Relaxed structures: ZrCuGaSe3

Films of ZrCuGaSe3 were cut with (010) or (110) faces. Each has the bulk's composition, and bare surfaces. Indices refer to the conventional cell of the ordered crystal (Cmcm). The in-plane lattice was held at the bulk's, and all atoms relaxed.

ZrCuGaSe3 (Cmcm), relaxed in PBEsol (Quantum ESPRESSO):
{"group": "Cmcm", "cell": {"a": 3.739, "b": 13.384, "c": 9.867}, "sites": [["Cu", "4c", 0, 0.4669, 0.75], ["Ga", "4c", 0, 0.2416, 0.25], ["Se", "4c", 0, 0.0819, 0.75], ["Se", "8f", 0, 0.3601, 0.5559], ["Zr", "4a", 0, 0, 0]]}

The (010) surface of ZrCuGaSe3 (Cmcm), 13.4 Å film, relaxed in r2SCAN (VASP):
24
Lattice="10.095 0 0 0 3.8323 0 0 0 26.151" pbc="T T F"
Ga 2.524 1.916 6.7
Se 0.535 0 7.809
Se 4.512 0 7.809
Se 7.571 1.916 8.584
Cu 2.524 0 9.138
Zr 5.123 1.916 9.676
Zr 10.019 1.916 9.676
Cu 7.571 0 10.085
Se 2.524 1.916 10.674
Se 5.624 0 11.506
Se 9.518 0 11.506
Ga 2.524 0 12.943
Ga 7.571 1.916 13.208
Se 0.577 1.916 14.645
Se 4.471 1.916 14.645
Se 7.571 0 15.477
Cu 2.524 1.916 16.066
Zr 0.076 0 16.475
Zr 4.972 0 16.475
Cu 7.571 1.916 17.013
Se 2.524 0 17.567
Se 5.583 1.916 18.342
Se 9.56 1.916 18.342
Ga 7.571 0 19.451

The (010) surface of ZrCuGaSe3 (Cmcm), 13.4 Å film, relaxed in PBEsol (Quantum ESPRESSO):
24
Lattice="9.8673 0 0 0 3.7389 0 0 0 26.151" pbc="T T F"
Ga 2.467 1.869 6.804
Se 0.512 0 7.855
Se 4.422 0 7.855
Se 7.4 1.869 8.618
Cu 2.467 0 9.224
Zr 4.985 1.869 9.741
Zr 9.816 1.869 9.741
Cu 7.4 0 10.142
Se 2.467 1.869 10.779
Se 5.498 0 11.608
Se 9.303 0 11.608
Ga 7.4 1.869 13.04
Ga 2.467 0 13.111
Se 0.564 1.869 14.543
Se 4.37 1.869 14.543
Se 7.4 0 15.372
Cu 2.467 1.869 16.009
Zr 0.051 0 16.41
Zr 4.883 0 16.41
Cu 7.4 1.869 16.927
Se 2.467 0 17.533
Se 5.446 1.869 18.296
Se 9.355 1.869 18.296
Ga 7.4 0 19.347

The (110) surface of ZrCuGaSe3 (Cmcm), 10.8 Å film, relaxed in r2SCAN (VASP):
36
Lattice="10.095 0 0 0 7.1165 0 0 0 23.5711" pbc="T T F"
Se 5.501 5.945 6.758
Se 9.642 5.945 6.758
Ga 2.524 5.329 6.916
Cu 7.571 6.982 6.9
Se 2.524 0.687 7.719
Se 7.571 2.061 7.788
Zr 5.169 0.894 8.249
Zr 9.974 0.894 8.249
Ga 7.571 4.893 8.727
Se 0.515 3.317 9.437
Se 4.533 3.317 9.437
Cu 2.524 2.055 9.864
Cu 7.571 1.166 10.099
Ga 2.524 5.066 10.427
Se 5.648 6.865 10.486
Se 9.494 6.865 10.486
Se 7.571 3.111 11.55
Zr 0 2.067 11.786
Zr 5.048 2.067 11.786
Se 2.524 1.024 12.021
Se 0.601 4.386 13.085
Se 4.447 4.386 13.085
Ga 7.571 6.185 13.144
Cu 2.524 2.968 13.472
Cu 7.571 2.08 13.707
Se 5.562 0.817 14.134
Se 9.58 0.817 14.134
Ga 2.524 6.358 14.844
Zr 0.121 3.24 15.322
Zr 4.926 3.24 15.322
Se 2.524 2.074 15.783
Se 7.571 3.447 15.852
Cu 2.524 4.269 16.672
Ga 7.571 5.922 16.655
Se 0.453 5.306 16.814
Se 4.594 5.306 16.814

The (110) surface of ZrCuGaSe3 (Cmcm), 10.8 Å film, relaxed in PBEsol (Quantum ESPRESSO):
36
Lattice="9.8673 0 0 0 6.9485 0 0 0 23.5711" pbc="T T F"
Se 5.369 5.699 6.928
Se 9.432 5.699 6.928
Cu 7.4 6.8 7.021
Ga 2.467 4.987 7.384
Se 2.467 0.669 7.747
Se 7.4 2.049 7.856
Zr 5.046 0.869 8.342
Zr 9.755 0.869 8.342
Ga 7.4 4.768 8.854
Se 0.502 3.292 9.472
Se 4.431 3.292 9.472
Cu 2.467 1.959 9.876
Cu 7.4 1.152 10.148
Ga 2.467 5.079 10.648
Se 5.535 6.629 10.555
Se 9.266 6.629 10.555
Se 7.4 3.124 11.549
Zr 0 2.018 11.786
Zr 4.934 2.018 11.786
Se 2.467 0.913 12.022
Ga 7.4 5.906 12.923
Se 0.601 4.356 13.016
Se 4.332 4.356 13.016
Cu 2.467 2.884 13.423
Cu 7.4 2.077 13.695
Se 5.436 0.745 14.099
Se 9.365 0.745 14.099
Ga 2.467 6.217 14.717
Zr 0.112 3.168 15.229
Zr 4.822 3.168 15.229
Se 2.467 1.987 15.715
Se 7.4 3.368 15.824
Ga 7.4 5.998 16.187
Cu 2.467 4.185 16.551
Se 0.436 5.286 16.643
Se 4.498 5.286 16.643
